Computed properties of ScSbSe (I4/mmm)

This crystal was modelled from ScAsSe (I4/mmm) by replacing As by Sb.

We optimised the atoms and lattice with plane-wave PBEsol in our DFT code, keeping the symmetry. For comparison we relaxed it with the hybrid HSE06 (our DFT code), the machine-learned potential PET-OMat-S and r2SCAN (our DFT code).

Computing times, on virtual CPUs of a shared AMD EPYC server
Method | k-points | One run
PBEsol (our DFT code) | 9×9×9 | 28 s on 1 CPU
r2SCAN (our DFT code) | 9×9×9 | 25 s on 1 CPU
HSE12s (our DFT code) | 9×9×9 | 51 s on 12 CPUs
HSE06 (our DFT code) | 9×9×9 | 46 s on 12 CPUs
HSE06 (VASP) | 8×8×8 | not given
PET-OMat-S | n/a | under 1 s on 1 CPU
One run is the wall time to compute the 6-atom cell from scratch, at fixed geometry with those k-points, plus any analysis of its bands, orbitals and charges, which differs between methods. HSE06 (VASP) takes its exact exchange from every second k-point along each axis.

HSE06 tends to make a metal's bands too wide and its moments too large, so a GGA is often nearer to measurement. The density of states is a broadened average over interpolated bands, and can be 20% or more from the value at the Fermi level itself. A review of the runs doubts the density of states, as the k-mesh, or the interpolation on it, may be too coarse.

{"space_group": "I4/mmm (No. 139)", "abc_angstrom": [3.996, 3.996, 16.823], "angles": [90, 90, 90], "sites": [["Sc", "4e", 0, 0, 0.1505], ["Sb", "4c", 0, 0.5, 0], ["Se", "4e", 0, 0, 0.3114]]}

Property | PBEsol | HSE06 | PET-OMat-S | r2SCAN
Formation energy (eV/atom) | −1.061 | −1.163 | −1.008 | −1.167
Volume per atom (Å³) | 22.39 | 22.86 | 23.51 | 23.15
Bulk modulus (GPa) | 77 | 78 | 69 | 75
Density of states at E_F (states/eV per atom) | 0.09 | 0.04 | n/a | 0.05
Shear modulus (GPa) | 37 | 35 | 32 | 34
Debye temperature from elasticity (K) | 291 | 284 | 275 | 282
Highest phonon at Γ (cm⁻¹) | 221 | 229 | 216 | 217

It has no band gap in PBEsol, and the states at the Fermi level are mainly Sb p and Sc d. It has none in HSE12s or HSE06 either.

At 0 K, PBEsol finds no imaginary vibration at the zone centre, though r2SCAN finds it unstable, with imaginary vibration at the zone centre (down to 64i cm⁻¹).